Relaxed structures: Nb2Sn

Films of Nb2Sn with (001) faces were cut to different thicknesses. Each has the bulk's composition, and bare surfaces. The in-plane lattice was held at the bulk's, and all atoms relaxed.

Nb2Sn (I4/mmm), relaxed in LDA (VASP):
{"group": "I4/mmm", "cell": {"a": 3.506, "c": 9.037}, "sites": [["Nb", "4e", 0, 0, 0.3257], ["Sn", "2a", 0, 0, 0]]}

Nb2Sn (I4/mmm), relaxed in r2SCAN+SOC (our DFT code):
{"group": "I4/mmm", "cell": {"a": 3.551, "c": 9.106}, "sites": [["Nb", "4e", 0, 0, 0.3264], ["Sn", "2a", 0, 0, 0]]}

The (001) surface of Nb2Sn (I4/mmm), 4.5 Å film, relaxed in r2SCAN (our DFT code):
3
Lattice="3.549 0 0 0 3.549 0 0 0 16.1672" pbc="T T F"
Nb 0 0 6.859
Sn 1.774 1.774 8.084
Nb 0 0 9.308

The (001) surface of Nb2Sn (I4/mmm), 4.5 Å film, relaxed in PBEsol (our DFT code):
3
Lattice="3.5156 0 0 0 3.5156 0 0 0 16.1672" pbc="T T F"
Nb 0 0 6.859
Sn 1.758 1.758 8.084
Nb 0 0 9.308

The (001) surface of Nb2Sn (I4/mmm), 4.5 Å film, relaxed in r2SCAN+SOC (our DFT code):
3
Lattice="3.5507 0 0 0 3.5507 0 0 0 16.1672" pbc="T T F"
Nb 0 0 6.86
Sn 1.775 1.775 8.084
Nb 0 0 9.307

The (001) surface of Nb2Sn (I4/mmm), 9.1 Å film, relaxed in r2SCAN (our DFT code):
6
Lattice="3.549 0 0 0 3.549 0 0 0 20.7042" pbc="T T F"
Nb 0 0 6.817
Sn 1.774 1.774 8.111
Nb 0 0 9.535
Nb 1.774 1.774 11.169
Sn 0 0 12.593
Nb 1.774 1.774 13.888

The (001) surface of Nb2Sn (I4/mmm), 9.1 Å film, relaxed in PBEsol (our DFT code):
6
Lattice="3.5156 0 0 0 3.5156 0 0 0 20.7042" pbc="T T F"
Nb 0 0 6.82
Sn 1.758 1.758 8.123
Nb 0 0 9.554
Nb 1.758 1.758 11.15
Sn 0 0 12.582
Nb 1.758 1.758 13.884

The (001) surface of Nb2Sn (I4/mmm), 9.1 Å film, relaxed in r2SCAN+SOC (our DFT code):
6
Lattice="3.5507 0 0 0 3.5507 0 0 0 20.7042" pbc="T T F"
Nb 0 0 6.818
Sn 1.775 1.775 8.112
Nb 0 0 9.535
Nb 1.775 1.775 11.17
Sn 0 0 12.592
Nb 1.775 1.775 13.886

The (001) surface of Nb2Sn (I4/mmm), 13.6 Å film, relaxed in r2SCAN (our DFT code):
9
Lattice="3.549 0 0 0 3.549 0 0 0 25.2412" pbc="T T F"
Nb 0 0 6.787
Sn 1.774 1.774 8.114
Nb 0 0 9.577
Nb 1.774 1.774 11.101
Sn 0 0 12.621
Nb 1.774 1.774 14.14
Nb 0 0 15.664
Sn 1.774 1.774 17.127
Nb 0 0 18.454

The (001) surface of Nb2Sn (I4/mmm), 13.6 Å film, relaxed in PBEsol (our DFT code):
9
Lattice="3.5156 0 0 0 3.5156 0 0 0 25.2412" pbc="T T F"
Nb 0 0 6.781
Sn 1.758 1.758 8.13
Nb 0 0 9.605
Nb 1.758 1.758 11.085
Sn 0 0 12.621
Nb 1.758 1.758 14.156
Nb 0 0 15.636
Sn 1.758 1.758 17.111
Nb 0 0 18.46

The (001) surface of Nb2Sn (I4/mmm), 13.6 Å film, relaxed in r2SCAN+SOC (our DFT code):
9
Lattice="3.5507 0 0 0 3.5507 0 0 0 25.2412" pbc="T T F"
Nb 0 0 6.791
Sn 1.775 1.775 8.116
Nb 0 0 9.578
Nb 1.775 1.775 11.103
Sn 0 0 12.621
Nb 1.775 1.775 14.138
Nb 0 0 15.663
Sn 1.775 1.775 17.125
Nb 0 0 18.45

The (001) surface of Nb2Sn (I4/mmm), 18.1 Å film, relaxed in r2SCAN (our DFT code):
12
Lattice="3.549 0 0 0 3.549 0 0 0 29.7783" pbc="T T F"
Nb 0 0 6.772
Sn 1.774 1.774 8.107
Nb 0 0 9.577
Nb 1.774 1.774 11.084
Sn 0 0 12.613
Nb 1.774 1.774 14.18
Nb 0 0 15.598
Sn 1.774 1.774 17.165
Nb 0 0 18.695
Nb 1.774 1.774 20.201
Sn 0 0 21.671
Nb 1.774 1.774 23.007

The (001) surface of Nb2Sn (I4/mmm), 18.1 Å film, relaxed in PBEsol (our DFT code):
12
Lattice="3.5156 0 0 0 3.5156 0 0 0 29.7783" pbc="T T F"
Nb 0 0 6.782
Sn 1.758 1.758 8.127
Nb 0 0 9.609
Nb 1.758 1.758 11.081
Sn 0 0 12.62
Nb 1.758 1.758 14.196
Nb 0 0 15.582
Sn 1.758 1.758 17.159
Nb 0 0 18.697
Nb 1.758 1.758 20.169
Sn 0 0 21.651
Nb 1.758 1.758 22.996

The (001) surface of Nb2Sn (I4/mmm), 18.1 Å film, relaxed in LDA (VASP):
12
Lattice="3.5058 0 0 0 3.5058 0 0 0 29.7783" pbc="T T F"
Nb 0 0 6.808
Sn 1.753 1.753 8.146
Nb 0 0 9.632
Nb 1.753 1.753 11.095
Sn 0 0 12.628
Nb 1.753 1.753 14.198
Nb 0 0 15.58
Sn 1.753 1.753 17.15
Nb 0 0 18.683
Nb 1.753 1.753 20.146
Sn 0 0 21.632
Nb 1.753 1.753 22.97

The (001) surface of Nb2Sn (I4/mmm), 18.1 Å film, relaxed in r2SCAN+SOC (our DFT code):
12
Lattice="3.5507 0 0 0 3.5507 0 0 0 29.7783" pbc="T T F"
Nb 0 0 6.777
Sn 1.775 1.775 8.111
Nb 0 0 9.579
Nb 1.775 1.775 11.087
Sn 0 0 12.615
Nb 1.775 1.775 14.179
Nb 0 0 15.599
Sn 1.775 1.775 17.163
Nb 0 0 18.691
Nb 1.775 1.775 20.199
Sn 0 0 21.668
Nb 1.775 1.775 23.001
